Computed properties of Mo5Ir (Amm2)

Mo5Ir was modelled from Fe5Ir (Amm2) by replacing Fe by Mo.

The geometry is from PBEsol (our DFT code, 420 eV cutoff) under symmetry constraints. Single-point runs followed with the hybrid HSE06 (our DFT code). Values from the machine-learned potential PET-OMat-S follow a separate relaxation.

Computing times, on virtual CPUs of a shared AMD EPYC server
Method | k-points | One run
PBEsol (our DFT code) | 15×10×15 | 2.3 min on 1 CPU
r2SCAN (VASP) | 15×10×15 | not given
HSE06 (our DFT code) | 12×8×12 | 96 s on 12 CPUs
PET-OMat-S | n/a | under 1 s on 1 CPU
One run is the wall time to compute the 6-atom cell from scratch, at fixed geometry with those k-points, plus any analysis of its bands, orbitals and charges, which differs between methods.

A machine-learned potential finds that this structure, once disturbed, distorts and gains at least 140 meV per atom. HSE06 tends to make a metal's bands too wide and its moments too large, so a GGA is often nearer to measurement. The density of states is a broadened average over interpolated bands, and can be 20% or more from the value at the Fermi level itself.

The crystal is orthorhombic (Amm2). Its primitive cell in POSCAR format:
Mo5Ir
1.0
0 0 2.6416
4.5684 0 0
0 7.5757 -1.3208
Mo Ir
5 1
Direct
0.0096 0 0.0192
0.6709 0 0.3418
0.342 0 0.6839
0.7717 0.5 0.5435
0.4486 0.5 0.8972
0.1132 0.5 0.2263

Method | Formation energy (eV/atom) | Volume per atom (Å³) | Density of states at E_F (states/eV per atom)
PBEsol | 0.177 | 15.24 | 1.14
HSE06 | n/a | n/a | 0.77
PET-OMat-S | 0.162 | 15.69 | n/a

It has no band gap in PBEsol, and the states at the Fermi level are mainly Mo d. It has none in HSE06 either. r2SCAN in our DFT code has no result, as it relaxes the parent to another structure.

At 0 K, PET-OMat-S finds it unstable, with imaginary vibration at the zone centre (down to 141i cm⁻¹). In PBEsol it is unstable against its elements.